Relaxed structures: Cd5ZnS4Se2

In Cd5ZnS4Se2, every Zn atom was replaced by Be or Mg. Each began in the structure of Cd5ZnS4Se2, and the atoms and the lattice relaxed within its symmetry.

Cd5ZnS4Se2 (Pmm2), relaxed in BEEF-vdW (VASP):
{"group": "Pmm2", "cell": {"a": 4.21, "b": 12.726, "c": 5.992}, "sites": [["Cd", "1c", 0.5, 0, 0.5084], ["Cd", "2g", 0, 0.1649, 0.008], ["Cd", "2h", 0.5, 0.3399, 0.4821], ["S", "1a", 0, 0, 0.7574], ["S", "1d", 0.5, 0.5, 0.2134], ["S", "2h", 0.5, 0.1657, 0.2581], ["Se", "2g", 0, 0.3415, 0.7599], ["Zn", "1b", 0, 0.5, 0.0046]]}

Cd5ZnS4Se2 (Pmm2), relaxed in LDA (VASP):
{"group": "Pmm2", "cell": {"a": 4.066, "b": 12.292, "c": 5.789}, "sites": [["Cd", "1c", 0.5, 0, 0.5075], ["Cd", "2g", 0, 0.1651, 0.0071], ["Cd", "2h", 0.5, 0.34, 0.4823], ["S", "1a", 0, 0, 0.7571], ["S", "1d", 0.5, 0.5, 0.2131], ["S", "2h", 0.5, 0.166, 0.258], ["Se", "2g", 0, 0.3418, 0.7603], ["Zn", "1b", 0, 0.5, 0.0068]]}

Cd5ZnS4Se2 (Pmm2), relaxed in WC (SIESTA):
{"group": "Pmm2", "cell": {"a": 4.123, "b": 12.454, "c": 5.861}, "sites": [["Cd", "1c", 0.5, 0, 0.5079], ["Cd", "2g", 0, 0.1642, 0.0079], ["Cd", "2h", 0.5, 0.3396, 0.4815], ["S", "1a", 0, 0, 0.7564], ["S", "1d", 0.5, 0.5, 0.2152], ["S", "2h", 0.5, 0.1657, 0.2576], ["Se", "2g", 0, 0.3407, 0.7596], ["Zn", "1b", 0, 0.5, 0.0072]]}

Cd5BeS4Se2 (Pmm2), relaxed in PBEsol (our DFT code):
{"group": "Pmm2", "cell": {"a": 4.016, "b": 12.26, "c": 5.778}, "sites": [["Be", "1b", 0, 0.5, 0.9954], ["Cd", "1c", 0.5, 0, 0.5092], ["Cd", "2g", 0, 0.1707, 0.0073], ["Cd", "2h", 0.5, 0.3495, 0.4791], ["S", "1a", 0, 0, 0.7678], ["S", "1d", 0.5, 0.5, 0.1792], ["S", "2h", 0.5, 0.17, 0.2676], ["Se", "2g", 0, 0.3535, 0.7702]]}

Cd5BeS4Se2 (Pmm2), relaxed in BEEF-vdW (VASP):
{"group": "Pmm2", "cell": {"a": 4.109, "b": 12.566, "c": 5.913}, "sites": [["Be", "1b", 0, 0.5, 0.9914], ["Cd", "1c", 0.5, 0, 0.5102], ["Cd", "2g", 0, 0.1711, 0.0083], ["Cd", "2h", 0.5, 0.3503, 0.4783], ["S", "1a", 0, 0, 0.769], ["S", "1d", 0.5, 0.5, 0.176], ["S", "2h", 0.5, 0.1701, 0.2688], ["Se", "2g", 0, 0.3546, 0.7713]]}

Cd5BeS4Se2 (Pmm2), relaxed in LDA (VASP):
{"group": "Pmm2", "cell": {"a": 3.98, "b": 12.152, "c": 5.73}, "sites": [["Be", "1b", 0, 0.5, 0.997], ["Cd", "1c", 0.5, 0, 0.5086], ["Cd", "2g", 0, 0.1709, 0.0066], ["Cd", "2h", 0.5, 0.3496, 0.4795], ["S", "1a", 0, 0, 0.7677], ["S", "1d", 0.5, 0.5, 0.1788], ["S", "2h", 0.5, 0.1701, 0.2675], ["Se", "2g", 0, 0.3537, 0.7703]]}

Cd5MgS4Se2 (Pmm2), relaxed in PBEsol (our DFT code):
{"group": "Pmm2", "cell": {"a": 4.164, "b": 12.489, "c": 5.869}, "sites": [["Cd", "1c", 0.5, 0, 0.5068], ["Cd", "2g", 0, 0.1618, 0.0068], ["Cd", "2h", 0.5, 0.334, 0.4842], ["Mg", "1b", 0, 0.5, 0.013], ["S", "1a", 0, 0, 0.7508], ["S", "1d", 0.5, 0.5, 0.2357], ["S", "2h", 0.5, 0.1636, 0.2518], ["Se", "2g", 0, 0.3351, 0.754]]}

Cd5MgS4Se2 (Pmm2), relaxed in BEEF-vdW (VASP):
{"group": "Pmm2", "cell": {"a": 4.255, "b": 12.789, "c": 6.014}, "sites": [["Cd", "1c", 0.5, 0, 0.5056], ["Cd", "2g", 0, 0.1626, 0.0056], ["Cd", "2h", 0.5, 0.3353, 0.4848], ["Mg", "1b", 0, 0.5, 0.0145], ["S", "1a", 0, 0, 0.7514], ["S", "1d", 0.5, 0.5, 0.2291], ["S", "2h", 0.5, 0.1643, 0.2527], ["Se", "2g", 0, 0.3375, 0.7566]]}

Cd5MgS4Se2 (Pmm2), relaxed in LDA (VASP):
{"group": "Pmm2", "cell": {"a": 4.128, "b": 12.374, "c": 5.813}, "sites": [["Cd", "1c", 0.5, 0, 0.5068], ["Cd", "2g", 0, 0.162, 0.0067], ["Cd", "2h", 0.5, 0.3342, 0.4843], ["Mg", "1b", 0, 0.5, 0.0134], ["S", "1a", 0, 0, 0.7508], ["S", "1d", 0.5, 0.5, 0.235], ["S", "2h", 0.5, 0.1636, 0.2518], ["Se", "2g", 0, 0.3354, 0.7542]]}

Cd5MgS4Se2 (Pmm2), relaxed in WC (SIESTA):
{"group": "Pmm2", "cell": {"a": 4.181, "b": 12.539, "c": 5.889}, "sites": [["Cd", "1c", 0.5, 0, 0.5069], ["Cd", "2g", 0, 0.1612, 0.007], ["Cd", "2h", 0.5, 0.3336, 0.4837], ["Mg", "1b", 0, 0.5, 0.0128], ["S", "1a", 0, 0, 0.7502], ["S", "1d", 0.5, 0.5, 0.237], ["S", "2h", 0.5, 0.1633, 0.2515], ["Se", "2g", 0, 0.3346, 0.7543]]}
